Tetragonal ReMoO6 from first principles

This crystal was derived from WMoO6 (P4212; itself made from WO3 by substitution) by replacing W by Te, then replacing Te by Re.

Structure relaxed by r2SCAN in the program VASP. Relaxed separately: the machine-learned potential PET-OMat-S.

Computing times, on virtual CPUs of a shared Intel Xeon server
Method | k-points | One run
r2SCAN (VASP) | 6×6×4 | 3.2 min on 4 CPUs
revTPSS (VASP) | 6×6×4 | 6.7 min on 2 CPUs
HSEsol (VASP) | 3×3×2 | 5.8 min on 8 CPUs
PET-OMat-S | n/a | under 1 s on 1 CPU
One run is the wall time to compute the 16-atom cell from scratch, at fixed geometry with those k-points, plus any analysis of its bands, orbitals and charges, which differs between methods.

A machine-learned potential finds that this structure, once disturbed, distorts and gains at least 8 meV per atom. The density of states is a broadened average over interpolated bands, and can be 20% or more from the value at the Fermi level itself.

data_ReMoO6
_symmetry_space_group_name_H-M 'P4/mbm'
_symmetry_Int_Tables_number 127
_cell_length_a 5.3
_cell_length_b 5.3
_cell_length_c 7.569
_cell_angle_alpha 90
_cell_angle_beta 90
_cell_angle_gamma 90
loop_
_atom_site_label
_atom_site_fract_x
_atom_site_fract_y
_atom_site_fract_z
O1 0.2745 0.2255 0.5
O2 0.2876 0.2124 0
O3 0 0 0.2538
Mo1 0 0 0
Re1 0 0 0.5

At 0 K, PET-OMat-S finds it unstable, with imaginary vibration at the zone centre (down to 119i cm⁻¹).

Property | r2SCAN | PET-OMat-S
Formation energy (eV/atom) | −1.856 | n/a
Volume per atom (Å³) | 13.29 | 13.73
Bulk modulus (GPa) | n/a | 161
Density of states within 0.4 eV of E_F (states/eV per atom) | 0.16 | n/a

It has no band gap in r2SCAN, and the states at the Fermi level are mainly Re d, Mo d and O p.